Relaxed structures: Co6ZnGe

In Co6ZnGe, the spins of the Co atoms were started parallel, alternating in sign from one plane of Co to the next, or absent. Indices refer to the conventional cell of the ordered crystal (P4/mmm). The atoms, the lattice and the sizes of the moments relaxed in each state.

Co6ZnGe (P4/mmm), spins ferromagnetic, relaxed in PBEsol:
{"group": "P4/mmm", "cell": {"a": 3.951, "c": 5.629}, "sites": [["Co", "1a", 0, 0, 0], ["Co", "1d", 0.5, 0.5, 0.5], ["Co", "4i", 0, 0.5, 0.2464], ["Ge", "1c", 0.5, 0.5, 0], ["Zn", "1b", 0, 0, 0.5]]}

Co6ZnGe (P4/mmm), spins ferromagnetic, relaxed in r2SCAN:
{"group": "P4/mmm", "cell": {"a": 4.019, "c": 5.625}, "sites": [["Co", "1a", 0, 0, 0], ["Co", "1d", 0.5, 0.5, 0.5], ["Co", "4i", 0, 0.5, 0.2471], ["Ge", "1c", 0.5, 0.5, 0], ["Zn", "1b", 0, 0, 0.5]]}

Co6ZnGe (P4/mmm), spins ferromagnetic, relaxed in HSE06 (doubtful):
{"group": "P4/mmm", "cell": {"a": 4.126, "c": 5.704}, "sites": [["Co", "1a", 0, 0, 0], ["Co", "1d", 0.5, 0.5, 0.5], ["Co", "4i", 0, 0.5, 0.2463], ["Ge", "1c", 0.5, 0.5, 0], ["Zn", "1b", 0, 0, 0.5]]}

Co6ZnGe (P4/mmm), no spin, relaxed in PBEsol:
{"group": "P4/mmm", "cell": {"a": 4.109, "c": 5.08}, "sites": [["Co", "1a", 0, 0, 0], ["Co", "1d", 0.5, 0.5, 0.5], ["Co", "4i", 0, 0.5, 0.2491], ["Ge", "1c", 0.5, 0.5, 0], ["Zn", "1b", 0, 0, 0.5]]}

Co6ZnGe (P4/mmm), no spin, relaxed in r2SCAN:
{"group": "P4/mmm", "cell": {"a": 4.101, "c": 5.126}, "sites": [["Co", "1a", 0, 0, 0], ["Co", "1d", 0.5, 0.5, 0.5], ["Co", "4i", 0, 0.5, 0.2496], ["Ge", "1c", 0.5, 0.5, 0], ["Zn", "1b", 0, 0, 0.5]]}

Co6ZnGe (P4/mmm), no spin, relaxed in HSE06:
{"group": "P4/mmm", "cell": {"a": 4.058, "c": 5.218}, "sites": [["Co", "1a", 0, 0, 0], ["Co", "1d", 0.5, 0.5, 0.5], ["Co", "4i", 0, 0.5, 0.2466], ["Ge", "1c", 0.5, 0.5, 0], ["Zn", "1b", 0, 0, 0.5]]}
